Relaxed structures: ZrRuCoGa

In ZrRuCoGa, every Ga atom was replaced by Al or Ge. Each began in the structure of ZrRuCoGa, and the atoms and the lattice relaxed within its symmetry.

ZrRuCoGa (F-43m), relaxed in r2SCAN (VASP):
{"group": "F-43m", "cell": {"a": 6.146}, "sites": [["Co", "4c", 0.25, 0.25, 0.25], ["Ga", "4b", 0, 0, 0.5], ["Ru", "4d", 0.25, 0.25, 0.75], ["Zr", "4a", 0, 0, 0]]}

ZrRuCoGa (F-43m), relaxed in LDA (Quantum ESPRESSO):
{"group": "F-43m", "cell": {"a": 6.054}, "sites": [["Co", "4c", 0.25, 0.25, 0.25], ["Ga", "4b", 0, 0, 0.5], ["Ru", "4d", 0.25, 0.25, 0.75], ["Zr", "4a", 0, 0, 0]]}

ZrRuCoGa (F-43m), relaxed in r2SCAN-L (VASP):
{"group": "F-43m", "cell": {"a": 6.164}, "sites": [["Co", "4c", 0.25, 0.25, 0.25], ["Ga", "4b", 0, 0, 0.5], ["Ru", "4d", 0.25, 0.25, 0.75], ["Zr", "4a", 0, 0, 0]]}

ZrRuCoAl (F-43m), relaxed in r2SCAN (VASP):
{"group": "F-43m", "cell": {"a": 6.15}, "sites": [["Al", "4b", 0, 0, 0.5], ["Co", "4c", 0.25, 0.25, 0.25], ["Ru", "4d", 0.25, 0.25, 0.75], ["Zr", "4a", 0, 0, 0]]}

ZrRuCoAl (F-43m), relaxed in r2SCAN-L (VASP):
{"group": "F-43m", "cell": {"a": 6.165}, "sites": [["Al", "4b", 0, 0, 0.5], ["Co", "4c", 0.25, 0.25, 0.25], ["Ru", "4d", 0.25, 0.25, 0.75], ["Zr", "4a", 0, 0, 0]]}

ZrRuCoGe (F-43m), spin-polarized, relaxed in PBEsol (GPAW):
{"group": "F-43m", "cell": {"a": 6.12}, "sites": [["Co", "4c", 0.25, 0.25, 0.25], ["Ge", "4b", 0, 0, 0.5], ["Ru", "4d", 0.25, 0.25, 0.75], ["Zr", "4a", 0, 0, 0]]}

ZrRuCoGe (F-43m), spin-polarized, relaxed in LDA (Quantum ESPRESSO):
{"group": "F-43m", "cell": {"a": 6.066}, "sites": [["Co", "4c", 0.25, 0.25, 0.25], ["Ge", "4b", 0, 0, 0.5], ["Ru", "4d", 0.25, 0.25, 0.75], ["Zr", "4a", 0, 0, 0]]}

ZrRuCoGe (F-43m), spin-polarized, relaxed in r2SCAN-L (VASP):
{"group": "F-43m", "cell": {"a": 6.193}, "sites": [["Co", "4c", 0.25, 0.25, 0.25], ["Ge", "4b", 0, 0, 0.5], ["Ru", "4d", 0.25, 0.25, 0.75], ["Zr", "4a", 0, 0, 0]]}

ZrRuCoAl (F-43m), held on the lattice of ZrRuCoGa, spin-polarized, relaxed in r2SCAN (VASP):
{"group": "F-43m", "cell": {"a": 6.146}, "sites": [["Al", "4b", 0, 0, 0.5], ["Co", "4c", 0.25, 0.25, 0.25], ["Ru", "4d", 0.25, 0.25, 0.75], ["Zr", "4a", 0, 0, 0]]}

ZrRuCoAl (F-43m), held on the lattice of ZrRuCoGa, spin-polarized, relaxed in PBEsol (GPAW):
{"group": "F-43m", "cell": {"a": 6.113}, "sites": [["Al", "4b", 0, 0, 0.5], ["Co", "4c", 0.25, 0.25, 0.25], ["Ru", "4d", 0.25, 0.25, 0.75], ["Zr", "4a", 0, 0, 0]]}

ZrRuCoAl (F-43m), held on the lattice of ZrRuCoGa, spin-polarized, relaxed in LDA (Quantum ESPRESSO):
{"group": "F-43m", "cell": {"a": 6.055}, "sites": [["Al", "4b", 0, 0, 0.5], ["Co", "4c", 0.25, 0.25, 0.25], ["Ru", "4d", 0.25, 0.25, 0.75], ["Zr", "4a", 0, 0, 0]]}

ZrRuCoAl (F-43m), held on the lattice of ZrRuCoGa, spin-polarized, relaxed in r2SCAN-L (VASP):
{"group": "F-43m", "cell": {"a": 6.164}, "sites": [["Al", "4b", 0, 0, 0.5], ["Co", "4c", 0.25, 0.25, 0.25], ["Ru", "4d", 0.25, 0.25, 0.75], ["Zr", "4a", 0, 0, 0]]}
